Relaxed structures: CmO

In CmO, a fraction x of the Cm atoms was replaced by Cd. Every composition used one cell of 8 atoms with 4 of these sites, and the atoms and the lattice relaxed.

CmO (Fm-3m), spin-polarized, not the ground state, relaxed in PBEsol (our DFT code):
{"group": "Fm-3m", "cell": {"a": 4.887}, "sites": [["Cm", "4a", 0, 0, 0], ["O", "4b", 0, 0, 0.5]]}

CmO (Fm-3m), spin-polarized, not the ground state, relaxed in PBEsol+U (our DFT code):
{"group": "Fm-3m", "cell": {"a": 4.959}, "sites": [["Cm", "4a", 0, 0, 0], ["O", "4b", 0, 0, 0.5]]}

CmO (Fm-3m), spin-polarized, not the ground state, relaxed in r2SCAN (VASP):
{"group": "Fm-3m", "cell": {"a": 4.957}, "sites": [["Cm", "4a", 0, 0, 0], ["O", "4b", 0, 0, 0.5]]}

CmO (Fm-3m), spin-polarized, not the ground state, relaxed in TM (VASP):
{"group": "Fm-3m", "cell": {"a": 4.923}, "sites": [["Cm", "4a", 0, 0, 0], ["O", "4b", 0, 0, 0.5]]}

CmO (Fm-3m), spin-polarized, not the ground state, relaxed in HSEsol (our DFT code):
{"group": "Fm-3m", "cell": {"a": 4.909}, "sites": [["Cm", "4a", 0, 0, 0], ["O", "4b", 0, 0, 0.5]]}

CmO (Fm-3m), spin-polarized, not the ground state, relaxed in HSE06 (our DFT code):
{"group": "Fm-3m", "cell": {"a": 4.968}, "sites": [["Cm", "4a", 0, 0, 0], ["O", "4b", 0, 0, 0.5]]}

Cm3CdO4 (Pm-3m), spin-polarized, not the ground state, relaxed in r2SCAN (VASP):
{"group": "Pm-3m", "cell": {"a": 4.982}, "sites": [["Cd", "1a", 0, 0, 0], ["Cm", "3c", 0, 0.5, 0.5], ["O", "1b", 0.5, 0.5, 0.5], ["O", "3d", 0, 0, 0.5]]}

Cm3CdO4 (Pm-3m), spin-polarized, not the ground state, relaxed in HSEsol (our DFT code):
{"group": "Pm-3m", "cell": {"a": 4.932}, "sites": [["Cd", "1a", 0, 0, 0], ["Cm", "3c", 0, 0.5, 0.5], ["O", "1b", 0.5, 0.5, 0.5], ["O", "3d", 0, 0, 0.5]]}

Cm3CdO4 (Pm-3m), spin-polarized, not the ground state, relaxed in HSE06 (our DFT code):
{"group": "Pm-3m", "cell": {"a": 4.986}, "sites": [["Cd", "1a", 0, 0, 0], ["Cm", "3c", 0, 0.5, 0.5], ["O", "1b", 0.5, 0.5, 0.5], ["O", "3d", 0, 0, 0.5]]}

CmCdO2 (P4/mmm), spin-polarized, relaxed in PBEsol (our DFT code):
{"group": "P4/mmm", "cell": {"a": 3.477, "c": 4.864}, "sites": [["Cd", "1a", 0, 0, 0], ["Cm", "1d", 0.5, 0.5, 0.5], ["O", "1b", 0, 0, 0.5], ["O", "1c", 0.5, 0.5, 0]]}

CmCdO2 (P4/mmm), spin-polarized, relaxed in PBEsol+U (our DFT code):
{"group": "P4/mmm", "cell": {"a": 3.512, "c": 4.861}, "sites": [["Cd", "1a", 0, 0, 0], ["Cm", "1d", 0.5, 0.5, 0.5], ["O", "1b", 0, 0, 0.5], ["O", "1c", 0.5, 0.5, 0]]}

CmCdO2 (P4/mmm), spin-polarized, relaxed in r2SCAN (VASP):
{"group": "P4/mmm", "cell": {"a": 3.532, "c": 4.881}, "sites": [["Cd", "1a", 0, 0, 0], ["Cm", "1d", 0.5, 0.5, 0.5], ["O", "1b", 0, 0, 0.5], ["O", "1c", 0.5, 0.5, 0]]}

CmCdO2 (P4/mmm), spin-polarized, relaxed in TM (VASP):
{"group": "P4/mmm", "cell": {"a": 3.503, "c": 4.881}, "sites": [["Cd", "1a", 0, 0, 0], ["Cm", "1d", 0.5, 0.5, 0.5], ["O", "1b", 0, 0, 0.5], ["O", "1c", 0.5, 0.5, 0]]}

CmCdO2 (P4/mmm), spin-polarized, relaxed in HSEsol (our DFT code):
{"group": "P4/mmm", "cell": {"a": 3.491, "c": 4.839}, "sites": [["Cd", "1a", 0, 0, 0], ["Cm", "1d", 0.5, 0.5, 0.5], ["O", "1b", 0, 0, 0.5], ["O", "1c", 0.5, 0.5, 0]]}

CmCdO2 (P4/mmm), spin-polarized, relaxed in HSE06 (our DFT code):
{"group": "P4/mmm", "cell": {"a": 3.532, "c": 4.882}, "sites": [["Cd", "1a", 0, 0, 0], ["Cm", "1d", 0.5, 0.5, 0.5], ["O", "1b", 0, 0, 0.5], ["O", "1c", 0.5, 0.5, 0]]}

CmCd3O4 (Pm-3m), spin-polarized, relaxed in r2SCAN (VASP):
{"group": "Pm-3m", "cell": {"a": 4.864}, "sites": [["Cd", "3d", 0, 0, 0.5], ["Cm", "1b", 0.5, 0.5, 0.5], ["O", "1a", 0, 0, 0], ["O", "3c", 0, 0.5, 0.5]]}

CmCd3O4 (Pm-3m), spin-polarized, relaxed in HSEsol (our DFT code):
{"group": "Pm-3m", "cell": {"a": 4.806}, "sites": [["Cd", "3d", 0, 0, 0.5], ["Cm", "1b", 0.5, 0.5, 0.5], ["O", "1a", 0, 0, 0], ["O", "3c", 0, 0.5, 0.5]]}

CmCd3O4 (Pm-3m), spin-polarized, relaxed in HSE06 (our DFT code):
{"group": "Pm-3m", "cell": {"a": 4.858}, "sites": [["Cd", "3d", 0, 0, 0.5], ["Cm", "1b", 0.5, 0.5, 0.5], ["O", "1a", 0, 0, 0], ["O", "3c", 0, 0.5, 0.5]]}

CdO (Fm-3m), relaxed in PBEsol+U (our DFT code):
{"group": "Fm-3m", "cell": {"a": 4.69}, "sites": [["Cd", "4a", 0, 0, 0], ["O", "4b", 0, 0, 0.5]]}

CdO (Fm-3m), relaxed in TM (VASP):
{"group": "Fm-3m", "cell": {"a": 4.723}, "sites": [["Cd", "4a", 0, 0, 0], ["O", "4b", 0, 0, 0.5]]}
